Orthorhombic SbNbTe4 from first principles

This crystal was derived from BiNbTe4 (Imma; itself made from SnS2 by substitution) by replacing Bi by Sb.

We optimised the atoms and lattice with plane-wave r2SCAN in VASP, keeping the symmetry. For comparison we relaxed it with PBEsol (GPAW) and the machine-learned potential PET-OMAD-S.

Computing times, on virtual CPUs of a shared Intel Xeon server
Method | k-points | One run
r2SCAN (VASP) | 6×6×6 | not given
r2SCAN (GPAW) | 6×6×6 | 11 min on 8 CPUs
PBEsol (GPAW) | 6×6×6 | 4.7 min on 8 CPUs
mBJ (VASP) | 6×6×6 | not given
HSE06 (VASP) | 3×3×3 | not given
PET-OMAD-S | n/a | under 1 s on 1 CPU
One run is the wall time to compute the 12-atom cell from scratch, at fixed geometry with those k-points, plus any analysis of its bands, orbitals and charges, which differs between methods.

data_SbNbTe4
_symmetry_space_group_name_H-M 'Imma'
_symmetry_Int_Tables_number 74
_cell_length_a 7.644
_cell_length_b 8.602
_cell_length_c 12.065
_cell_angle_alpha 90
_cell_angle_beta 90
_cell_angle_gamma 90
loop_
_atom_site_label
_atom_site_fract_x
_atom_site_fract_y
_atom_site_fract_z
Nb1 0.25 0.25 0.25
Te1 0 0.0075 0.2526
Te2 0.2252 0.25 0.0185
Sb1 0 0 0.5

Nb has 6 Te at 2.80 to 2.83 Å; Sb has 6 Te at 2.99 to 3.01 Å.

Method | Formation energy (eV/atom) | Volume per atom (Å³) | Bulk modulus (GPa)
r2SCAN | −0.277 | 33.06 | n/a
PBEsol | −0.197 | 30.78 | n/a
PET-OMAD-S | −0.186 | 30.71 | 24

It has no band gap in r2SCAN.

At 0 K, PET-OMAD-S finds no imaginary vibration at the zone centre.